Relaxed structures: SnSi10C

One point defect at a time was put into SnSi10C: C vacancy; Si vacancy (site 1 of 10); Si vacancy (site 7 of 10). The perfect cell has 48 atoms. Its lattice was held, and the atoms relaxed.

A neutral C vacancy in SnSi10C (Pm), 48-atom cell, spin-polarized, relaxed in r2SCAN:
47
Lattice="-6.6073 -7.5258 -0.0058 -6.6073 7.5258 -0.0058 6.5992 0 -9.2772" pbc="T T T"
Si -2.17 -3.807 -7.867
Si -2.17 0.044 -7.867
Si 4.46 -0.034 -7.885
Si -2.147 3.797 -7.891
Si 1.058 1.82 -7.762
Si -5.55 1.943 -7.768
Si -5.621 -1.881 -7.554
Si 1.151 -1.881 -7.557
Si -3.302 -1.881 -7.202
Si 3.311 1.825 -7.12
Si -3.296 1.938 -7.126
Si -6.648 0.128 -6.892
Si -0.041 3.634 -6.887
Si -3.148 5.644 -6.869
Si -0.069 -3.738 -6.826
Si -0.069 -0.025 -6.826
Sn -3.177 -5.916 -4.554
Sn -3.222 -1.881 -4.645
Si -6.803 0.49 -4.58
Sn -3.177 2.153 -4.554
Si -0.195 3.273 -4.574
Si -0.274 -3.629 -4.437
Si -0.274 -0.134 -4.437
Sn -8.163 -1.881 -4.269
Si -4.615 -3.9 -3.796
C -1.099 -1.881 -3.827
Si -4.615 0.137 -3.796
C -1.011 1.661 -3.826
C -7.618 2.102 -3.832
Si 2.017 -0.595 -3.743
Si -4.59 4.357 -3.749
Si -1.132 -1.881 -1.879
Si -1.109 1.835 -1.898
Si -7.716 1.928 -1.904
Si -7.781 -1.881 -1.615
Si -4.465 -3.761 -1.504
Si -11.085 -0.072 -1.472
Si -4.465 -0.001 -1.504
Si -4.478 3.835 -1.466
Si -2.193 -0.018 -0.962
Si -8.8 3.781 -0.968
Si -8.813 -3.828 -0.931
Si -8.813 0.065 -0.931
Si -5.609 -5.652 -0.835
Si -5.609 1.889 -0.835
Si -5.579 -1.881 -0.696
Si -5.676 5.644 -0.635

A neutral C vacancy in SnSi10C (Pm), 48-atom cell, spin-polarized, relaxed in PBEsol:
47
Lattice="-6.6093 -7.4633 -0.0014 -6.6093 7.4633 -0.0014 6.6074 0 -9.2537" pbc="T T T"
Si -2.154 -3.781 -7.856
Si 4.466 -0.052 -7.853
Si -2.154 0.049 -7.856
Si -2.144 3.783 -7.855
Si 1.066 1.805 -7.744
Si -5.543 1.927 -7.745
Si -5.622 -1.866 -7.512
Si 1.165 -1.866 -7.516
Si -3.297 -1.866 -7.202
Si 3.317 1.809 -7.102
Si -3.292 1.923 -7.103
Si -6.653 0.131 -6.852
Si -0.043 3.601 -6.851
Si -0.066 -3.71 -6.798
Si -0.066 -0.022 -6.798
Si -3.156 5.598 -6.785
Sn -3.21 -1.866 -4.647
Sn -3.168 -5.868 -4.534
Si -6.822 0.498 -4.549
Sn -3.168 2.137 -4.534
Si -0.212 3.234 -4.547
Si -0.279 -3.596 -4.423
Si -0.279 -0.136 -4.423
Sn -8.215 -1.866 -4.262
Si -4.627 -3.862 -3.781
C -1.092 -1.866 -3.827
Si 2.026 -0.602 -3.755
Si -4.627 0.13 -3.781
C -1.013 1.622 -3.814
C -7.623 2.11 -3.815
Si -4.584 4.334 -3.756
Si -1.117 -1.866 -1.887
Si -1.104 1.812 -1.898
Si -7.714 1.92 -1.899
Si -7.763 -1.866 -1.62
Si -4.454 -3.725 -1.49
Si -11.08 -0.076 -1.472
Si -4.454 -0.007 -1.49
Si -4.471 3.807 -1.47
Si -8.795 3.757 -0.951
Si -8.81 -3.8 -0.938
Si -2.185 -0.026 -0.949
Si -8.81 0.069 -0.938
Si -5.611 -5.607 -0.836
Si -5.611 1.876 -0.836
Si -5.578 -1.866 -0.671
Si -5.682 5.598 -0.622

A neutral Si vacancy (site 1 of 10) in SnSi10C (Pm), 48-atom cell, spin-polarized, relaxed in r2SCAN:
47
Lattice="-6.6073 -7.5258 -0.0058 -6.6073 7.5258 -0.0058 6.5992 0 -9.2772" pbc="T T T"
Si -2.17 -3.873 -7.903
Si 4.45 -0.455 -7.877
Si -2.17 0.111 -7.903
Si -2.157 4.218 -7.883
Si -5.599 1.885 -7.651
Si -5.534 -1.881 -7.625
Si 1.008 1.878 -7.646
Si 1.066 -1.881 -7.534
Si -3.248 -1.881 -7.169
Si 3.33 1.633 -7.17
Si -3.277 2.13 -7.176
Si -0.103 -3.766 -6.809
Si -6.694 -0.035 -6.802
Si -0.103 0.003 -6.809
Si -0.086 3.798 -6.797
Sn -3.088 5.644 -4.987
Sn -3.103 -5.708 -4.599
Sn -3.089 -1.881 -4.6
Sn -3.103 1.946 -4.599
Si -0.219 -3.783 -4.438
Si -6.807 -0.036 -4.425
Si -0.219 0.02 -4.438
Si -0.2 3.799 -4.419
C -7.545 -1.881 -3.791
C -0.978 -1.881 -3.825
C -7.593 1.863 -3.796
C -0.986 1.9 -3.79
Si -4.56 -3.782 -3.711
Si 2.022 -0.112 -3.733
Si -4.56 0.019 -3.711
Si -4.585 3.875 -3.739
Si -7.668 -1.881 -1.874
Si -1.057 -1.881 -1.912
Si -7.661 1.892 -1.867
Si -1.054 1.871 -1.862
Si -4.39 -3.755 -1.41
Si -11.007 -0.021 -1.448
Si -4.39 -0.008 -1.41
Si -4.4 3.784 -1.442
Si -8.72 -3.774 -0.966
Si -8.72 0.011 -0.966
Si -2.101 -0.034 -0.938
Si -8.709 3.797 -0.944
Si -5.573 -5.652 -0.734
Si -5.573 1.889 -0.734
Si -5.592 5.644 -0.71
Si -5.552 -1.881 -0.63

A neutral Si vacancy (site 1 of 10) in SnSi10C (Pm), 48-atom cell, spin-polarized, relaxed in PBEsol:
47
Lattice="-6.6093 -7.4633 -0.0014 -6.6093 7.4633 -0.0014 6.6074 0 -9.2537" pbc="T T T"
Si -2.157 -3.854 -7.88
Si -2.157 0.122 -7.88
Si 4.428 -0.507 -7.844
Si -2.182 4.239 -7.845
Si -5.551 -1.866 -7.585
Si -5.603 1.868 -7.617
Si 1.007 1.864 -7.615
Si 1.184 -1.866 -7.473
Si -3.254 -1.866 -7.167
Si 3.333 1.595 -7.163
Si -3.276 2.137 -7.165
Si -0.089 -3.71 -6.789
Si -6.721 -0.03 -6.763
Si -0.089 -0.022 -6.789
Si -0.111 3.762 -6.762
Sn -3.027 5.598 -5.036
Sn -3.097 -5.685 -4.586
Sn -3.09 -1.866 -4.599
Sn -3.097 1.953 -4.586
Si -0.24 -3.743 -4.426
Si -6.823 -0.026 -4.393
Si -0.24 0.011 -4.426
Si -0.214 3.758 -4.392
C -7.525 -1.866 -3.773
C -0.982 -1.866 -3.834
C -7.591 1.853 -3.789
C -0.982 1.878 -3.788
Si -4.568 -3.763 -3.696
Si 2.01 -0.166 -3.727
Si -4.568 0.031 -3.696
Si -4.599 3.898 -3.729
Si -7.65 -1.866 -1.865
Si -1.058 -1.866 -1.923
Si -7.657 1.881 -1.866
Si -1.048 1.85 -1.865
Si -4.382 -3.718 -1.393
Si -11 -0.029 -1.432
Si -4.382 -0.013 -1.393
Si -4.391 3.761 -1.431
Si -8.712 -3.743 -0.961
Si -8.712 0.011 -0.961
Si -2.094 -0.036 -0.922
Si -8.703 3.767 -0.924
Si -5.577 -5.608 -0.728
Si -5.577 1.876 -0.728
Si -5.613 5.598 -0.695
Si -5.559 -1.866 -0.6

A neutral Si vacancy (site 7 of 10) in SnSi10C (Pm), 48-atom cell, spin-polarized, relaxed in r2SCAN:
47
Lattice="-6.6073 -7.5258 -0.0058 -6.6073 7.5258 -0.0058 6.5992 0 -9.2772" pbc="T T T"
Si -2.137 -3.709 -7.911
Si -2.137 -0.053 -7.911
Si 4.447 0.018 -7.919
Si -2.16 3.745 -7.925
Si -5.584 -1.881 -7.65
Si -5.578 1.89 -7.662
Si 1.03 1.873 -7.656
Si 1.002 -1.881 -7.579
Si 3.301 -1.881 -7.204
Si -3.28 1.85 -7.172
Si 3.327 1.913 -7.166
Si -3.3 -1.881 -7.083
Si -0.085 -3.776 -6.765
Si -6.686 0.011 -6.849
Si -0.085 0.013 -6.765
Si -0.078 3.752 -6.843
Sn -3.077 -5.626 -4.59
Sn -3.077 1.863 -4.59
Sn -3.068 5.644 -4.634
Si -6.822 -3.642 -4.491
Sn -3.06 -1.881 -4.545
Si -6.822 -0.121 -4.491
Si -0.196 0.05 -4.385
Si -6.804 3.713 -4.391
C -7.543 -1.881 -4.226
C -0.959 -1.881 -3.767
C -7.581 1.821 -3.789
C -0.973 1.942 -3.783
Si -4.591 -3.741 -3.699
Si -4.591 -0.022 -3.699
Si 2.062 0.004 -3.693
Si -4.545 3.759 -3.699
Si -1.085 -1.881 -1.854
Si -7.674 1.68 -1.873
Si -1.067 2.083 -1.868
Si -4.467 -3.719 -1.4
Si -10.947 -0.044 -1.408
Si -4.467 -0.044 -1.4
Si -4.34 3.807 -1.402
Si -8.622 -3.278 -0.959
Si -8.622 -0.485 -0.959
Si -2.153 0.095 -0.989
Si -8.761 3.668 -0.995
Si -5.57 -5.651 -0.736
Si -5.57 1.888 -0.736
Si -5.602 5.644 -0.725
Si -5.715 -1.881 -0.643

A neutral Si vacancy (site 7 of 10) in SnSi10C (Pm), 48-atom cell, spin-polarized, relaxed in PBEsol:
47
Lattice="-6.6093 -7.4633 -0.0014 -6.6093 7.4633 -0.0014 6.6074 0 -9.2537" pbc="T T T"
Si -2.11 -3.674 -7.92
Si -2.11 -0.058 -7.92
Si 4.464 0.015 -7.905
Si -2.146 3.716 -7.906
Si -5.577 -1.866 -7.614
Si 0.997 -1.866 -7.568
Si -5.579 1.874 -7.63
Si 1.03 1.858 -7.629
Si 3.295 -1.866 -7.198
Si -3.277 1.825 -7.173
Si 3.333 1.907 -7.171
Si -3.288 -1.866 -7.077
Si -6.689 0.008 -6.802
Si -0.08 3.723 -6.801
Si -0.086 -3.743 -6.727
Si -0.086 0.011 -6.727
Sn -3.066 -5.576 -4.592
Sn -3.066 1.845 -4.592
Sn -3.072 5.598 -4.634
Sn -3.047 -1.866 -4.538
Si -6.849 -0.102 -4.445
Si -0.216 0.051 -4.354
Si -6.825 3.681 -4.355
Si -0.24 3.833 -4.443
C -7.564 -1.866 -4.17
C -0.949 -1.866 -3.76
C -7.579 1.799 -3.779
C -0.97 1.933 -3.777
Si -4.607 -3.711 -3.668
Si -4.607 -0.021 -3.668
Si 2.05 0.008 -3.665
Si -4.56 3.724 -3.667
Si -1.07 -1.866 -1.851
Si -7.674 1.658 -1.867
Si -1.064 2.074 -1.866
Si -4.485 -3.658 -1.368
Si -4.485 -0.074 -1.368
Si -10.891 -0.038 -1.375
Si -4.281 3.77 -1.374
Si -8.541 -3.196 -0.989
Si -8.541 -0.535 -0.989
Si -2.16 0.094 -0.995
Si -8.769 3.637 -0.997
Si -5.57 -5.612 -0.732
Si -5.859 -1.866 -0.658
Si -5.57 1.881 -0.732
Si -5.582 5.598 -0.718
